Computed properties of VTi2S6 (R-3)

This crystal was built from VSn2S6 (R-3; itself made from SnS2 by substitution) by replacing Sn by Ti.

Method
We optimised the atoms and lattice with plane-wave rVV10 in our DFT code, keeping the symmetry. We then ran the hybrid HSE06 (our DFT code) and MS-B86bl (VASP) on the result.

Computing times, on virtual CPUs of a shared AMD EPYC server
Method | k-points | One run
rVV10 (our DFT code) | 6×6×6 | 51 s on 1 CPU
MS-B86bl (VASP) | 6×6×6 | not given
r2SCAN+rVV10 (our DFT code) | 6×6×6 | 58 s on 1 CPU
HSE06 (our DFT code) | 6×6×6 | 58 s on 8 CPUs
PBEsol+DMFT (w2dynamics) | 8×8×8 | not given
One run is the wall time to compute the 9-atom cell from scratch, at fixed geometry with those k-points, plus any analysis of its bands, orbitals and charges, which differs between methods. DMFT's k-points and times are for primitive cells, which can have fewer atoms, and one run covers its bands and all the iterations of its loop.

The formation energy's elemental references include the S8 molecule. HSE06 tends to make a metal's bands too wide and its moments too large, so a GGA is often nearer to measurement. MS-B86bl is a meta-GGA “made simple”, meant for molecules on metals. Bulk VTi2S6 was computed with parallel spins. At its relaxed geometry under rVV10, the lower of two antiparallel starts ends within 15 meV per magnetic atom, so the true order is left open. The geometry comes from the rVV10 functional, which tends to make lattice constants too large, by up to about 3%.

Structure
The crystal is trigonal (R-3). Its primitive cell in fractional coordinates:
a, b, c = 6.659, 6.659, 6.659 Å; α, β, γ = 52.14°, 52.14°, 52.14°
S 0.0837 0.4118 0.7551
S 0.5882 0.2449 0.9163
S 0.7551 0.0837 0.4118
S 0.2449 0.9163 0.5882
S 0.4118 0.7551 0.0837
S 0.9163 0.5882 0.2449
V 0 0 0
Ti 0.6668 0.6668 0.6668
Ti 0.3332 0.3332 0.3332

Properties
Property | Method and value
Formation energy (eV/atom) | rVV10 gives −1.270
Spin moment per atom (μB) | rVV10 gives 0.12, HSE06 gives 0.12, MS-B86bl gives 0.12
Volume per atom (Å³) | rVV10 gives 18.91
Bulk modulus (GPa) | rVV10 gives 43

It has no band gap in rVV10, and the states at the Fermi level are mainly V d, S p and Ti d. It has none in HSE06 either. The hybrid HSE06 in the program VASP has no result, as it failed a test of convergence. Dynamical mean-field theory (PBEsol+DMFT in w2dynamics; U = 3.7 eV and J = 0.57 eV on Ti d; U = 4.9 eV and J = 0.64 eV on V d; a static U of 3 eV on S p) describes the paramagnet at 600 K. Such results depend on U and J, and some true Mott insulators stay metals. The paramagnet is a metal whose quasiparticles are damped, so its mass enhancement is rough. It has a mass enhancement of 1.6 and unscreened d moments of up to 0.9 μB.

Stability
At 0 K, rVV10 finds no imaginary vibration at the zone centre.